Ta4PtAl11 (C222)

Ta4PtAl11 was modelled from Ta4NiAl11 (C222; itself made from TaAl3 by substitution) by replacing Ni by Pt.

How was it computed?
LDA: plane-wave DFT (VASP), gave the structure
MACE-MPA-0: machine-learned potential, relaxed for itself

Computing times, on virtual CPUs of a shared server
Method | k-points | One run
LDA (VASP) | 7×7×3 | 78 s on 6 CPUs
LAK (VASP) | 7×7×3 | 7.1 min on 8 CPUs
MACE-MPA-0 | n/a | under 1 s on 1 CPU
One run is the wall time to compute the 16-atom cell from scratch, at fixed geometry with those k-points, plus any analysis of its bands, orbitals and charges, which differs between methods.

The density of states is a broadened average over interpolated bands, and can be 20% or more from the value at the Fermi level itself.

Where are the atoms?
The crystal is orthorhombic, C222 (No. 21), with a = 5.351 Å, b = 8.519 Å, c = 10.743 Å. Its sites are Al 4k (1/4, 1/4, 0.1238), 2a (0, 0, 0), 2b (0, 1/2, 0), 4j (0, 1/2, 0.2540), 4i (0, 0, 0.2498), 4k (1/4, 1/4, 0.6195), 2d (0, 0, 1/2); Pt 2c (0, 1/2, 1/2); Ta 4k (1/4, 3/4, 0.1257), 4k (1/4, 1/4, 0.3694).

What does the calculation predict?
Formation energy (eV/atom): LDA gives −0.378, MACE-MPA-0 gives −0.382
Volume per atom (Å³): LDA gives 15.30, MACE-MPA-0 gives 15.43
Bulk modulus (GPa): MACE-MPA-0 gives 173
Density of states within 0.4 eV of E_F (states/eV per atom): LDA gives 0.35

It has no band gap in LDA, and the states at the Fermi level are mainly Ta d. The force field EAM disagrees on the volume per atom, giving 17.84 Å³.

What is known of its stability?
At 0 K, MACE-MPA-0 finds no imaginary vibration in a supercell of 64 atoms.